La2Ir3NiAs4 (P-4m2)

This crystal was derived from La2Ir3NiP4 (P-4m2) by replacing P by As.

r2SCAN: meta-GGA DFT (VASP), gave the structure
PBEsol: plane-wave DFT (VASP), relaxed for itself
MACE-MPA-0: machine-learned potential, relaxed for itself

Computing times, on virtual CPUs of a shared Intel Xeon server
Method | k-points | One run
r2SCAN (VASP) | 8×8×4 | not given
r2SCAN (GPAW) | 8×8×4 | 31 min on 8 CPUs
PBEsol (VASP) | 8×8×4 | not given
MS-PBEl (VASP) | 8×8×4 | not given
MACE-MPA-0 | n/a | under 1 s on 1 CPU
PBEsol+DMFT (w2dynamics) | 8×8×4 | not given
One run is the wall time to compute the 10-atom cell from scratch, at fixed geometry with those k-points, plus any analysis of its bands, orbitals and charges, which differs between methods. DMFT's k-points and times are for primitive cells, which can have fewer atoms, and one run covers its bands and all the iterations of its loop.

A machine-learned potential finds that this structure, once disturbed, distorts and gains at least 7 meV per atom. The properties listed below are for a state with no moment on Ni. The density of states is a broadened average over interpolated bands, and can be 20% or more from the value at the Fermi level itself.

The crystal is tetragonal (P-4m2). Its primitive cell in fractional coordinates:
a, b, c = 4.358, 4.358, 9.758 Å; α, β, γ = 90°, 90°, 90°
As 0.5 0.5 0.5
As 0 0 0.5
As 0 0.5 0.8714
As 0.5 0 0.1286
Ni 0 0 0
La 0 0.5 0.2504
La 0.5 0 0.7496
Ir 0.5 0.5 0
Ir 0 0.5 0.617
Ir 0.5 0 0.383

Formation energy (eV/atom): r2SCAN gives −0.907, PBEsol gives −0.819, MACE-MPA-0 gives −0.802
Volume per atom (Å³): r2SCAN gives 18.54, PBEsol gives 18.14, MACE-MPA-0 gives 18.85
Density of states within 0.4 eV of E_F (states/eV per atom): r2SCAN gives 0.59, PBEsol gives 0.60

It has no band gap in r2SCAN, and the states at the Fermi level are mainly Ir d and Ni d. Dynamical mean-field theory (PBEsol+DMFT in w2dynamics; U = 8.5 eV and J = 0.93 eV on Ni d; a static U of 2 eV on As p; no 4f states) describes the paramagnet at 600 K. Such results depend on U and J, and some true Mott insulators stay metals. The paramagnet is a Fermi liquid. It has a mass enhancement of 1.1 and no large unscreened d moment.

At 0 K, MACE-MPA-0 finds it unstable, with imaginary vibration at the zone centre (down to 25i cm⁻¹).